Magnetic moments of NaCr2NbO6 (R3)

The starting structure is that of NaBiTi2O6 (R3), with Ti replaced by Cr, and Bi replaced by Nb.

VASP relaxed the atoms and the lattice in PBE+U, with PBE PAW potentials (O, Na_pv, Cr_pv, Nb_pv), a 520 eV cutoff, Gaussian smearing of 0.05 eV, U = 3.7 eV on Cr d and 5×5×5 k-points along the computed cell's own vectors. r2SCAN was run once at that geometry, with no U, from the same starting spins. Its potential for Cr has the 3p shell in the core. The spins are collinear and spin–orbit coupling is left out, so no moment has an orbital part. An atom's moment is the part within a sphere round it, so the atoms' moments needn't add up to the cell's. In a test, such moments on V to Ni lay typically 0.2 to 0.4 μB from measured ordered moments. In a test, a search of spin orders like the one below ended with antiparallel spins for three in four known antiferromagnets, and with parallel ones for seven in eight ferromagnets.

Computing times, on virtual CPUs of a shared Intel Xeon server
Method | k-points | Work | Runs | Total CPU time
PBE+U (VASP) | 5×5×5 | 1 cell of 10 atoms, relaxed | 5 | 50 min
r2SCAN (VASP) | 5×5×5 | 1 cell of 10 atoms, fixed geometry | 1 | 7.9 min
A total includes any relaxation, mostly from another method's geometry, and further runs for band edges, spin states, other properties or references, whose cells and meshes can differ.

The PBE+U formation energy is against the pure elements, each relaxed by the same method but with no U on Cr. It includes the fitted corrections of Wang et al. (2021) that the Materials Project uses: −0.687 eV for each O and −1.999 eV for each Cr. In a test on known compounds, such values lay typically 0.05 eV per atom from measured enthalpies, and over 0.18 in one case of ten. It doesn't show whether the crystal is stable against other compounds.

The crystal is trigonal (R3). Its 10-atom cell in JSON:
{"lattice_angstrom": [[2.634, 1.5208, 4.7048], [-2.634, 1.5208, 4.7048], [0.0, -3.0415, 4.7048]], "species": ["O", "O", "O", "O", "O", "O", "Na", "Cr", "Cr", "Nb"], "fractional": [[0.595, 0.257, 0.8988], [0.257, 0.8988, 0.595], [0.8988, 0.595, 0.257], [0.15, 0.3414, 0.789], [0.789, 0.15, 0.3414], [0.3414, 0.789, 0.15], [0.7141, 0.7141, 0.7141], [0.9954, 0.9954, 0.9954], [0.4948, 0.4948, 0.4948], [0.1986, 0.1986, 0.1986]]}

Spin moments in μB, in the same order of atoms:
PBE+U: −0.02 −0.02 −0.02 −0.02 −0.02 −0.02 0.00 2.96 2.91 0.06
r2SCAN: −0.01 −0.01 −0.01 0.00 0.00 0.00 0.00 2.91 2.84 0.09

Net spin moment of the 10-atom cell: PBE+U gives 6.00 μB, r2SCAN gives 6.00 μB
Formation energy: PBE+U gives −2.518 eV/atom
Volume: PBE+U gives 11.31 Å³ per atom

In PBE+U the state given has parallel spins, and a gap at the computed k-points. Its spins started with sizes of 4 μB on Cr and 0.6 μB on Nb. The crystal was first relaxed from a start with parallel spins, and two other patterns of signs were then tried at that geometry. The first state is the one given. The nearest other had antiparallel spins that cancel, and lay 4 meV per atom of Cr above it. So small a difference leaves the true order open. The relaxation kept the symmetry of the atoms and their starting spins. Any distortions of under 0.02 Å were then averaged out.